Relaxed structures: Ge4SiC

Biaxial strain was applied to Ge4SiC in the (0001) plane. Positive strain is tensile. The atoms and the rest of the lattice relaxed, so that the only stress is the imposed one.

Ge4SiC (P3m1), relaxed in PBEsol (GPAW):
{"group": "P3m1", "cell": {"a": 3.711, "c": 9.304}, "sites": [["C", "1a", 0, 0, 0.9984], ["Ge", "1a", 0, 0, 0.2146], ["Ge", "1b", "1/3", "2/3", 0.3219], ["Ge", "1b", "1/3", "2/3", 0.5821], ["Ge", "1c", "2/3", "1/3", 0.688], ["Si", "1c", "2/3", "1/3", 0.945]]}

Ge4SiC (P3m1), relaxed in SG4 (VASP):
{"group": "P3m1", "cell": {"a": 3.684, "c": 9.265}, "sites": [["C", "1a", 0, 0, 0.998], ["Ge", "1a", 0, 0, 0.2134], ["Ge", "1b", "1/3", "2/3", 0.3221], ["Ge", "1b", "1/3", "2/3", 0.5818], ["Ge", "1c", "2/3", "1/3", 0.6891], ["Si", "1c", "2/3", "1/3", 0.9456]]}

Ge4SiC (P3m1), -1% biaxial strain in the (0001) plane, relaxed in r2SCAN (VASP):
{"group": "P3m1", "cell": {"a": 3.685, "c": 9.288}, "sites": [["C", "1a", 0, 0, 0.9997], ["Ge", "1a", 0, 0, 0.216], ["Ge", "1b", "1/3", "2/3", 0.3221], ["Ge", "1b", "1/3", "2/3", 0.5819], ["Ge", "1c", "2/3", "1/3", 0.687], ["Si", "1c", "2/3", "1/3", 0.9433]]}

Ge4SiC (P3m1), -1% biaxial strain in the (0001) plane, relaxed in PBEsol (GPAW):
{"group": "P3m1", "cell": {"a": 3.674, "c": 9.344}, "sites": [["C", "1a", 0, 0, 0.9981], ["Ge", "1a", 0, 0, 0.2134], ["Ge", "1b", "1/3", "2/3", 0.3226], ["Ge", "1b", "1/3", "2/3", 0.5813], ["Ge", "1c", "2/3", "1/3", 0.6894], ["Si", "1c", "2/3", "1/3", 0.9452]]}

Ge4SiC (P3m1), -1% biaxial strain in the (0001) plane, relaxed in SG4 (VASP):
{"group": "P3m1", "cell": {"a": 3.647, "c": 9.31}, "sites": [["C", "1a", 0, 0, 0.9977], ["Ge", "1a", 0, 0, 0.2121], ["Ge", "1b", "1/3", "2/3", 0.3229], ["Ge", "1b", "1/3", "2/3", 0.5809], ["Ge", "1c", "2/3", "1/3", 0.6906], ["Si", "1c", "2/3", "1/3", 0.9458]]}

Ge4SiC (P3m1), -2% biaxial strain in the (0001) plane, relaxed in r2SCAN (VASP):
{"group": "P3m1", "cell": {"a": 3.648, "c": 9.326}, "sites": [["C", "1a", 0, 0, 0.9995], ["Ge", "1a", 0, 0, 0.2151], ["Ge", "1b", "1/3", "2/3", 0.3228], ["Ge", "1b", "1/3", "2/3", 0.5811], ["Ge", "1c", "2/3", "1/3", 0.6882], ["Si", "1c", "2/3", "1/3", 0.9433]]}

Ge4SiC (P3m1), -2% biaxial strain in the (0001) plane, relaxed in PBEsol (GPAW):
{"group": "P3m1", "cell": {"a": 3.637, "c": 9.394}, "sites": [["C", "1a", 0, 0, 0.9978], ["Ge", "1a", 0, 0, 0.2121], ["Ge", "1b", "1/3", "2/3", 0.3234], ["Ge", "1b", "1/3", "2/3", 0.5804], ["Ge", "1c", "2/3", "1/3", 0.6909], ["Si", "1c", "2/3", "1/3", 0.9454]]}

Ge4SiC (P3m1), -2% biaxial strain in the (0001) plane, relaxed in SG4 (VASP):
{"group": "P3m1", "cell": {"a": 3.61, "c": 9.367}, "sites": [["C", "1a", 0, 0, 0.9973], ["Ge", "1a", 0, 0, 0.2105], ["Ge", "1b", "1/3", "2/3", 0.3238], ["Ge", "1b", "1/3", "2/3", 0.5799], ["Ge", "1c", "2/3", "1/3", 0.6924], ["Si", "1c", "2/3", "1/3", 0.946]]}

Ge4SiC (P3m1), -3% biaxial strain in the (0001) plane, relaxed in r2SCAN (VASP):
{"group": "P3m1", "cell": {"a": 3.611, "c": 9.366}, "sites": [["C", "1a", 0, 0, 0.9993], ["Ge", "1a", 0, 0, 0.2141], ["Ge", "1b", "1/3", "2/3", 0.3236], ["Ge", "1b", "1/3", "2/3", 0.5803], ["Ge", "1c", "2/3", "1/3", 0.6894], ["Si", "1c", "2/3", "1/3", 0.9433]]}

Ge4SiC (P3m1), -3% biaxial strain in the (0001) plane, relaxed in PBEsol (GPAW):
{"group": "P3m1", "cell": {"a": 3.6, "c": 9.459}, "sites": [["C", "1a", 0, 0, 0.9974], ["Ge", "1a", 0, 0, 0.2104], ["Ge", "1b", "1/3", "2/3", 0.3244], ["Ge", "1b", "1/3", "2/3", 0.5794], ["Ge", "1c", "2/3", "1/3", 0.6929], ["Si", "1c", "2/3", "1/3", 0.9456]]}

Ge4SiC (P3m1), -3% biaxial strain in the (0001) plane, relaxed in SG4 (VASP):
{"group": "P3m1", "cell": {"a": 3.574, "c": 9.451}, "sites": [["C", "1a", 0, 0, 0.9969], ["Ge", "1a", 0, 0, 0.2083], ["Ge", "1b", "1/3", "2/3", 0.3251], ["Ge", "1b", "1/3", "2/3", 0.5786], ["Ge", "1c", "2/3", "1/3", 0.6948], ["Si", "1c", "2/3", "1/3", 0.9463]]}

Ge4SiC (P3m1), -3% biaxial strain in the (0001) plane, other dimensions held, relaxed in r2SCAN (VASP):
{"group": "P3m1", "cell": {"a": 3.611, "c": 9.255}, "sites": [["C", "1a", 0, 0, 0.9986], ["Ge", "1a", 0, 0, 0.2146], ["Ge", "1b", "1/3", "2/3", 0.3235], ["Ge", "1b", "1/3", "2/3", 0.5808], ["Ge", "1c", "2/3", "1/3", 0.689], ["Si", "1c", "2/3", "1/3", 0.9435]]}

Ge4SiC (P3m1), -3% biaxial strain in the (0001) plane, other dimensions held, relaxed in PBEsol (GPAW):
{"group": "P3m1", "cell": {"a": 3.6, "c": 9.303}, "sites": [["C", "1a", 0, 0, 0.9965], ["Ge", "1a", 0, 0, 0.2114], ["Ge", "1b", "1/3", "2/3", 0.3241], ["Ge", "1b", "1/3", "2/3", 0.5801], ["Ge", "1c", "2/3", "1/3", 0.692], ["Si", "1c", "2/3", "1/3", 0.9459]]}

Ge4SiC (P3m1), -3% biaxial strain in the (0001) plane, other dimensions held, relaxed in SG4 (VASP):
{"group": "P3m1", "cell": {"a": 3.574, "c": 9.265}, "sites": [["C", "1a", 0, 0, 0.996], ["Ge", "1a", 0, 0, 0.2098], ["Ge", "1b", "1/3", "2/3", 0.3245], ["Ge", "1b", "1/3", "2/3", 0.5796], ["Ge", "1c", "2/3", "1/3", 0.6935], ["Si", "1c", "2/3", "1/3", 0.9467]]}
